Orthorhombic Pd2PtSn2 from first principles

The starting structure is a calculated one from the Alexandria database (agm003393458).

The geometry is from r2SCAN (our DFT code, 500 eV cutoff) under symmetry constraints. Values from PBEsol (our DFT code) and the machine-learned potential PET-OMat-S follow a separate relaxation.

Computing times, on virtual CPUs of a shared AMD EPYC server
Method | k-points | One run
r2SCAN (our DFT code) | 8×8×6 | 3.1 min on 1 CPU
r2SCAN (VASP) | 8×8×6 | not given
PBEsol (our DFT code) | 8×8×6 | 1.9 min on 1 CPU
r2SCAN-L (VASP) | 8×8×6 | not given
r2SCAN+D3(BJ)-ATM (our DFT code) | 8×8×6 | 2.2 min on 1 CPU
HSE06 (our DFT code) | 8×8×6 | 65 s on 16 CPUs
HISS (our DFT code) | 8×8×6 | 67 s on 16 CPUs
PET-OMat-S | n/a | under 1 s on 1 CPU
One run is the wall time to compute the 10-atom cell from scratch, at fixed geometry with those k-points, plus any analysis of its bands, orbitals and charges, which differs between methods.

The density of states is a broadened average over interpolated bands, and can be 20% or more from the value at the Fermi level itself.

The crystal is orthorhombic (Cmc21). Its primitive cell in JSON:
{"lattice_angstrom": [[2.1368, -7.3147, 0.0], [2.1368, 7.3147, 0.0], [0.0, 0.0, 5.7399]], "species": ["Pd", "Pd", "Pd", "Pd", "Sn", "Sn", "Sn", "Sn", "Pt", "Pt"], "fractional": [[0.9657, 0.0343, 0.5061], [0.0343, 0.9657, 0.0061], [0.8383, 0.1617, 0.9183], [0.1617, 0.8383, 0.4183], [0.7832, 0.2168, 0.4626], [0.2168, 0.7832, 0.9626], [0.554, 0.446, 0.3017], [0.446, 0.554, 0.8017], [0.6385, 0.3615, 0.7629], [0.3615, 0.6385, 0.2629]]}

Formation energy (eV/atom): r2SCAN gives −0.485, PBEsol gives −0.524, PET-OMat-S gives −0.498
Volume per atom (Å³): r2SCAN gives 17.94, PBEsol gives 17.43, PET-OMat-S gives 18.17
Bulk modulus (GPa): PBEsol gives 139, PET-OMat-S gives 124
Density of states at E_F (states/eV per atom): r2SCAN gives 0.32, PBEsol gives 0.36

It has no band gap in r2SCAN. It has none in HSE06 or HISS either.

At 0 K, PBEsol finds no imaginary vibration at the zone centre.